Hexagonal CdCuP from first principles

CdCuP was built from CaCuP (P63/mmc) by replacing Ca by Cd.

PBEsol: plane-wave DFT, gave the structure
PET-OMat-S: machine-learned potential, relaxed for itself

Computing times, on virtual CPUs of a shared Intel Xeon (Granite Rapids) server
Method | k-points | One run
PBEsol | 12×12×5 | 23 s on 1 CPU
r2SCAN | 12×12×5 | 33 s on 1 CPU
PET-OMat-S | n/a | under 1 s on 1 CPU
One run is the wall time to compute the 6-atom cell from scratch, at fixed geometry with those k-points, plus any analysis of its bands, orbitals and charges, which differs between methods.

A machine-learned potential finds that this structure, once disturbed, distorts and gains at least 68 meV per atom. The formation energy's elemental references include orthorhombic P. The plasma energy is the unscreened one, from the bands' slopes on the Fermi surface, which was sampled on a fine grid of its own, and not on the k-mesh. It is not the plasmon's energy, which is shifted by transitions between bands. Among metals that have been measured, Drude fits to optical data mostly come within 10% of such values for simple and noble metals. They are up to about 40% lower for transition metals and their compounds, and lower still for strongly correlated ones. The mean over directions is a root mean square. The product ρλ of resistivity and mean free path follows from the Fermi surface alone, which was sampled on a fine grid of its own, and not on the k-mesh. It assumes one mean free path λ for all electrons, and gives neither ρ nor λ by itself. The smaller it is, the less resistivity a thin film's or wire's surfaces add. As a guide to real films it is rough: among metals that have been measured, fits to resistivity against thickness match it for some, and are larger for most, at times tenfold. The mean over directions is a harmonic one.

Method | Formation energy (eV/atom) | Volume per atom (Å³) | Drude plasma energy (mean over directions), in eV | Resistivity times mean free path, ρλ (mean over directions), in 10⁻¹⁶ Ω m²
PBEsol | 0.024 | 16.51 | 4.81 | 16.0
PET-OMat-S | 0.035 | 17.35 | n/a | n/a

It has no band gap in PBEsol, and the states at the Fermi level are mainly Cu d, P p and Cd s.

At 0 K, PBEsol finds it unstable, with imaginary vibration at the zone centre (down to 49i cm⁻¹). In PBEsol it is unstable against its elements.

The crystal is hexagonal (P63/mmc). Its primitive cell in POSCAR format:
CdCuP
1.0
3.9036 0 0
-1.9518 3.3806 0
0 0 7.5071
P Cd Cu
2 2 2
Direct
0.6667 0.3333 0.75
0.3333 0.6667 0.25
0 0 0.5
0 0 0
0.3333 0.6667 0.75
0.6667 0.3333 0.25